Gd11Pd4Zn9 (Cmmm)

The starting structure is that of Sm11Ni4In9 (Cmmm), with Sm replaced by Gd, In replaced by Zn, and Ni replaced by Pd.

VASP relaxed the atoms and the lattice in PBE+U, with PBE PAW potentials (Zn, Pd, Gd), a 520 eV cutoff, Gaussian smearing of 0.1 eV, U = 6 eV on Gd f and 2×2×7 k-points along the computed cell's own vectors. The spins are collinear and spin–orbit coupling is left out, so no moment has an orbital part. An atom's moment is the part within a sphere round it, so the atoms' moments needn't add up to the cell's. In a test, a search of spin orders like the one below ended with antiparallel spins for three in four known antiferromagnets, and with parallel ones for seven in eight ferromagnets.

Computing times, on virtual CPUs of a shared server
Method | k-points | Work | Runs | Total CPU time
PBE+U (VASP) | 2×2×7 | 1 cell of 24 atoms, relaxed | 5 | 44 h
A total includes any relaxation, mostly from another method's geometry, and further runs for band edges, spin states, other properties or references, whose cells and meshes can differ.

The PBE+U formation energy is against the pure elements, each relaxed by the same method, and has no fitted corrections. In a test on known compounds, such values lay typically 0.05 eV per atom from measured enthalpies, and over 0.18 in one case of ten. It doesn't show whether the crystal is stable against other compounds.

Net spin moment of the 24-atom cell: PBE+U gives 81.98 μB
Formation energy: PBE+U gives −0.476 eV/atom
Volume: PBE+U gives 23.02 Å³ per atom

In PBE+U the state given has parallel spins, and no gap or one of under 0.1 eV. Its spins started with sizes of 7 μB on Gd. The crystal was first relaxed from a start with parallel spins, and two other patterns of signs were then tried at that geometry. The first state is the one given. The nearest other had antiparallel spins that don't cancel, with a net moment of 67.18 μB for this cell, and lay 2 meV per atom of Gd above it. So small a difference leaves the true order open. The relaxation kept the symmetry of the atoms and their starting spins. Any distortions of under 0.02 Å were then averaged out.

The crystal is orthorhombic, Cmmm (No. 65), with a = 14.098 Å, b = 21.157 Å, c = 3.705 Å. These and the sites are of the conventional cell, and the computed one has 24 atoms.

Element | Site | Position | Spin moment in PBE+U (μB)
Zn | 8q | 0.1079, 0.2637, 1/2 | 0.01
Zn | 8q | 0.1350, 0.0761, 1/2 | 0.01
Zn | 2c | 0, 1/2, 1/2 | 0.00
Pd | 8q | 0.3502, 0.0965, 1/2 | −0.02
Gd | 8p | 0.2395, 0.1717, 0 | 7.00
Gd | 4i | 0, 0.1691, 0 | 7.07
Gd | 4i | 0, 0.3626, 0 | 6.96
Gd | 4g | 0.2802, 0, 0 | 6.95
Gd | 2a | 0, 0, 0 | 7.03